Relaxed structures: PbHfO3

In PbHfO3, every Pb atom was replaced by Ge or Sn. Each began in the structure of PbHfO3, and the atoms and the lattice relaxed within its symmetry.

PbHfO3 (P21/m), relaxed in r2SCAN (our DFT code):
{"group": "P2_1/m", "cell": {"a": 5.372, "b": 3.441, "c": 8.309, "beta": 102.04}, "sites": [["Hf", "2e", 0.2302, 0.75, 0.9185], ["O", "2e", 0.041, 0.75, 0.1125], ["O", "2e", 0.0678, 0.75, 0.6541], ["O", "2e", 0.4418, 0.25, 0.8842], ["Pb", "2e", 0.2167, 0.75, 0.3908]]}

PbHfO3 (P21/m), relaxed in PBEsol (our DFT code):
{"group": "P2_1/m", "cell": {"a": 5.35, "b": 3.43, "c": 8.27, "beta": 102.35}, "sites": [["Hf", "2e", 0.2302, 0.75, 0.9191], ["O", "2e", 0.0403, 0.75, 0.113], ["O", "2e", 0.0683, 0.75, 0.6532], ["O", "2e", 0.4424, 0.25, 0.883], ["Pb", "2e", 0.2191, 0.75, 0.3935]]}

PbHfO3 (P21/m), relaxed in TPSS (VASP):
{"group": "P2_1/m", "cell": {"a": 5.376, "b": 3.447, "c": 8.34, "beta": 102.11}, "sites": [["Hf", "2e", 0.2305, 0.75, 0.9189], ["O", "2e", 0.0384, 0.75, 0.1119], ["O", "2e", 0.0718, 0.75, 0.6546], ["O", "2e", 0.4434, 0.25, 0.8841], ["Pb", "2e", 0.2179, 0.75, 0.3915]]}

PbHfO3 (P21/m), relaxed in mBEEF (VASP):
{"group": "P2_1/m", "cell": {"a": 5.373, "b": 3.448, "c": 8.351, "beta": 103.37}, "sites": [["Hf", "2e", 0.2291, 0.75, 0.9218], ["O", "2e", 0.0501, 0.75, 0.1124], ["O", "2e", 0.0661, 0.75, 0.6576], ["O", "2e", 0.4308, 0.25, 0.889], ["Pb", "2e", 0.2162, 0.75, 0.393]]}

GeHfO3 (P21/m), relaxed in PBEsol (our DFT code):
{"group": "P2_1/m", "cell": {"a": 5.392, "b": 3.329, "c": 7.81, "beta": 107.47}, "sites": [["Ge", "2e", 0.2029, 0.75, 0.4177], ["Hf", "2e", 0.222, 0.75, 0.9199], ["O", "2e", 0.0282, 0.75, 0.6322], ["O", "2e", 0.0619, 0.75, 0.1319], ["O", "2e", 0.4223, 0.25, 0.8721]]}

GeHfO3 (P21/m), relaxed in TPSS (VASP):
{"group": "P2_1/m", "cell": {"a": 5.404, "b": 3.334, "c": 7.833, "beta": 107.43}, "sites": [["Ge", "2e", 0.2039, 0.75, 0.4175], ["Hf", "2e", 0.2218, 0.75, 0.9192], ["O", "2e", 0.0285, 0.75, 0.6325], ["O", "2e", 0.0609, 0.75, 0.1314], ["O", "2e", 0.4232, 0.25, 0.8718]]}

GeHfO3 (P21/m), relaxed in mBEEF (VASP):
{"group": "P2_1/m", "cell": {"a": 5.42, "b": 3.33, "c": 7.842, "beta": 107.61}, "sites": [["Ge", "2e", 0.1995, 0.75, 0.4141], ["Hf", "2e", 0.222, 0.75, 0.9211], ["O", "2e", 0.0279, 0.75, 0.6353], ["O", "2e", 0.0658, 0.75, 0.131], ["O", "2e", 0.4164, 0.25, 0.8773]]}

SnHfO3 (P21/m), relaxed in PBEsol (our DFT code):
{"group": "P2_1/m", "cell": {"a": 5.374, "b": 3.389, "c": 8.066, "beta": 103.84}, "sites": [["Hf", "2e", 0.2284, 0.75, 0.9191], ["O", "2e", 0.0489, 0.75, 0.1205], ["O", "2e", 0.0556, 0.75, 0.6435], ["O", "2e", 0.4347, 0.25, 0.88], ["Sn", "2e", 0.2159, 0.75, 0.4033]]}

SnHfO3 (P21/m), relaxed in TPSS (VASP):
{"group": "P2_1/m", "cell": {"a": 5.405, "b": 3.402, "c": 8.119, "beta": 103.61}, "sites": [["Hf", "2e", 0.2286, 0.75, 0.9187], ["O", "2e", 0.0472, 0.75, 0.1196], ["O", "2e", 0.0583, 0.75, 0.6446], ["O", "2e", 0.4353, 0.25, 0.8809], ["Sn", "2e", 0.2149, 0.75, 0.4016]]}

SnHfO3 (P21/m), relaxed in mBEEF (VASP):
{"group": "P2_1/m", "cell": {"a": 5.386, "b": 3.394, "c": 8.082, "beta": 104.41}, "sites": [["Hf", "2e", 0.2276, 0.75, 0.9208], ["O", "2e", 0.0545, 0.75, 0.6452], ["O", "2e", 0.0552, 0.75, 0.1204], ["O", "2e", 0.4266, 0.25, 0.8845], ["Sn", "2e", 0.2147, 0.75, 0.4039]]}

SnHfO3 (P21/m), held on the lattice of PbHfO3, relaxed in r2SCAN (our DFT code):
{"group": "P2_1/m", "cell": {"a": 5.372, "b": 3.442, "c": 8.31, "beta": 102.07}, "sites": [["Hf", "2e", 0.2298, 0.75, 0.9188], ["O", "2e", 0.05, 0.75, 0.1174], ["O", "2e", 0.0574, 0.75, 0.6494], ["O", "2e", 0.4342, 0.25, 0.8875], ["Sn", "2e", 0.2037, 0.75, 0.3898]]}

SnHfO3 (P21/m), held on the lattice of PbHfO3, relaxed in PBEsol (our DFT code):
{"group": "P2_1/m", "cell": {"a": 5.35, "b": 3.43, "c": 8.27, "beta": 102.35}, "sites": [["Hf", "2e", 0.2297, 0.75, 0.9194], ["O", "2e", 0.0487, 0.75, 0.1179], ["O", "2e", 0.0591, 0.75, 0.6481], ["O", "2e", 0.4359, 0.25, 0.8859], ["Sn", "2e", 0.2074, 0.75, 0.3938]]}

SnHfO3 (P21/m), held on the lattice of PbHfO3, relaxed in TPSS (VASP):
{"group": "P2_1/m", "cell": {"a": 5.376, "b": 3.447, "c": 8.339, "beta": 102.12}, "sites": [["Hf", "2e", 0.23, 0.75, 0.9191], ["O", "2e", 0.0471, 0.75, 0.1168], ["O", "2e", 0.0623, 0.75, 0.6497], ["O", "2e", 0.4364, 0.25, 0.8871], ["Sn", "2e", 0.2058, 0.75, 0.3913]]}

SnHfO3 (P21/m), held on the lattice of PbHfO3, relaxed in mBEEF (VASP):
{"group": "P2_1/m", "cell": {"a": 5.373, "b": 3.449, "c": 8.35, "beta": 103.38}, "sites": [["Hf", "2e", 0.2282, 0.75, 0.9213], ["O", "2e", 0.0538, 0.75, 0.6537], ["O", "2e", 0.06, 0.75, 0.1173], ["O", "2e", 0.4234, 0.25, 0.892], ["Sn", "2e", 0.2074, 0.75, 0.3906]]}
